Relaxed structures: Sr2HfZrO6

In Sr2HfZrO6, one Sr atom in 6 was replaced by Ca, Y or La. All runs used one cell of 30 atoms, in which the atoms and the lattice relaxed.

Ca substituting for Sr in Sr2HfZrO6 (I4/m), 1 in 6, relaxed in PBEsol (VASP):
{"group": "I-4", "cell": {"a": 5.704, "c": 24.833}, "sites": [["Ca", "2d", 0, 0.5, 0.75], ["Hf", "2a", 0, 0, 0], ["Hf", "4e", 0, 0, 0.3326], ["O", "4e", 0, 0, 0.0833], ["O", "4e", 0, 0, 0.2503], ["O", "4e", 0, 0, 0.4159], ["O", "8g", 0.1847, 0.6874, 0.6702], ["O", "8g", 0.1874, 0.69, 0.3343], ["O", "8g", 0.1902, 0.6927, 0.9995], ["Sr", "2c", 0, 0.5, 0.25], ["Sr", "4f", 0, 0.5, 0.0827], ["Sr", "4f", 0, 0.5, 0.5846], ["Zr", "2b", 0, 0, 0.5], ["Zr", "4e", 0, 0, 0.1674]]}

Y substituting for Sr in Sr2HfZrO6 (I4/m), 1 in 6, relaxed in PBEsol (VASP):
{"group": "I-4", "cell": {"a": 5.695, "c": 24.87}, "sites": [["Hf", "2a", 0, 0, 0], ["Hf", "4e", 0, 0, 0.3326], ["O", "4e", 0, 0, 0.0837], ["O", "4e", 0, 0, 0.2503], ["O", "4e", 0, 0, 0.4151], ["O", "8g", 0.1763, 0.68, 0.6751], ["O", "8g", 0.1857, 0.6888, 0.3334], ["O", "8g", 0.1905, 0.6934, 0.9996], ["Sr", "2c", 0, 0.5, 0.25], ["Sr", "4f", 0, 0.5, 0.0814], ["Sr", "4f", 0, 0.5, 0.5834], ["Y", "2d", 0, 0.5, 0.75], ["Zr", "2b", 0, 0, 0.5], ["Zr", "4e", 0, 0, 0.1672]]}

La substituting for Sr in Sr2HfZrO6 (I4/m), 1 in 6, relaxed in PBEsol (VASP):
{"group": "I-4", "cell": {"a": 5.72, "c": 24.931}, "sites": [["Hf", "2a", 0, 0, 0], ["Hf", "4e", 0, 0, 0.3336], ["La", "2d", 0, 0.5, 0.75], ["O", "4e", 0, 0, 0.0831], ["O", "4e", 0, 0, 0.2505], ["O", "4e", 0, 0, 0.4158], ["O", "8g", 0.1837, 0.6872, 0.6698], ["O", "8g", 0.1899, 0.6928, 0.3325], ["O", "8g", 0.1916, 0.6943, 0], ["Sr", "2c", 0, 0.5, 0.25], ["Sr", "4f", 0, 0.5, 0.082], ["Sr", "4f", 0, 0.5, 0.5825], ["Zr", "2b", 0, 0, 0.5], ["Zr", "4e", 0, 0, 0.1664]]}
